Relaxed structures: ZnGeN2

Biaxial strain was applied to ZnGeN2 in the (0001) plane. Positive strain is tensile. Indices refer to the conventional cell of the ordered crystal (R-3m). The atoms and the rest of the lattice relaxed, so that the only stress is the imposed one.

ZnGeN2 (R-3m), relaxed in RPBE (VASP):
{"group": "R-3m", "cell": {"a": 3.019, "c": 15.429}, "sites": [["Ge", "3b", 0, 0, 0.5], ["N", "6c", 0, 0, 0.2394], ["Zn", "3a", 0, 0, 0]]}

ZnGeN2 (R-3m), -2.4% biaxial strain in the (0001) plane, relaxed in RPBE (VASP):
{"group": "R-3m", "cell": {"a": 2.947, "c": 15.577}, "sites": [["Ge", "3b", 0, 0, 0.5], ["N", "6c", 0, 0, 0.2394], ["Zn", "3a", 0, 0, 0]]}

ZnGeN2 (R-3m), -1.2% biaxial strain in the (0001) plane, relaxed in RPBE (VASP):
{"group": "R-3m", "cell": {"a": 2.983, "c": 15.502}, "sites": [["Ge", "3b", 0, 0, 0.5], ["N", "6c", 0, 0, 0.2394], ["Zn", "3a", 0, 0, 0]]}

ZnGeN2 (R-3m), +1.2% biaxial strain in the (0001) plane, relaxed in PBEsol (Quantum ESPRESSO):
{"group": "R-3m", "cell": {"a": 2.99, "c": 14.974}, "sites": [["Ge", "3b", 0, 0, 0.5], ["N", "6c", 0, 0, 0.24], ["Zn", "3a", 0, 0, 0]]}

ZnGeN2 (R-3m), +1.2% biaxial strain in the (0001) plane, relaxed in RPBE (VASP):
{"group": "R-3m", "cell": {"a": 3.056, "c": 15.356}, "sites": [["Ge", "3b", 0, 0, 0.5], ["N", "6c", 0, 0, 0.2394], ["Zn", "3a", 0, 0, 0]]}

ZnGeN2 (R-3m), +1.2% biaxial strain in the (0001) plane, relaxed in PBE (CP2K):
{"group": "R-3m", "cell": {"a": 3.042, "c": 15.269}, "sites": [["Ge", "3b", 0, 0, 0.5], ["N", "6c", 0, 0, 0.2398], ["Zn", "3a", 0, 0, 0]]}

ZnGeN2 (R-3m), +2.4% biaxial strain in the (0001) plane, relaxed in PBEsol (Quantum ESPRESSO):
{"group": "R-3m", "cell": {"a": 3.025, "c": 14.893}, "sites": [["Ge", "3b", 0, 0, 0.5], ["N", "6c", 0, 0, 0.2401], ["Zn", "3a", 0, 0, 0]]}

ZnGeN2 (R-3m), +2.4% biaxial strain in the (0001) plane, relaxed in RPBE (VASP):
{"group": "R-3m", "cell": {"a": 3.092, "c": 15.285}, "sites": [["Ge", "3b", 0, 0, 0.5], ["N", "6c", 0, 0, 0.2395], ["Zn", "3a", 0, 0, 0]]}

ZnGeN2 (R-3m), +2.4% biaxial strain in the (0001) plane, relaxed in PBE (CP2K):
{"group": "R-3m", "cell": {"a": 3.078, "c": 15.199}, "sites": [["Ge", "3b", 0, 0, 0.5], ["N", "6c", 0, 0, 0.2399], ["Zn", "3a", 0, 0, 0]]}

ZnGeN2 (R-3m), +2.4% biaxial strain in the (0001) plane, other dimensions held, relaxed in PBEsol (Quantum ESPRESSO):
{"group": "R-3m", "cell": {"a": 3.025, "c": 15.055}, "sites": [["Ge", "3b", 0, 0, 0.5], ["N", "6c", 0, 0, 0.2397], ["Zn", "3a", 0, 0, 0]]}

ZnGeN2 (R-3m), +2.4% biaxial strain in the (0001) plane, other dimensions held, relaxed in RPBE (VASP):
{"group": "R-3m", "cell": {"a": 3.092, "c": 15.43}, "sites": [["Ge", "3b", 0, 0, 0.5], ["N", "6c", 0, 0, 0.2391], ["Zn", "3a", 0, 0, 0]]}

ZnGeN2 (R-3m), +2.4% biaxial strain in the (0001) plane, other dimensions held, relaxed in PBE (CP2K):
{"group": "R-3m", "cell": {"a": 3.078, "c": 15.339}, "sites": [["Ge", "3b", 0, 0, 0.5], ["N", "6c", 0, 0, 0.2396], ["Zn", "3a", 0, 0, 0]]}
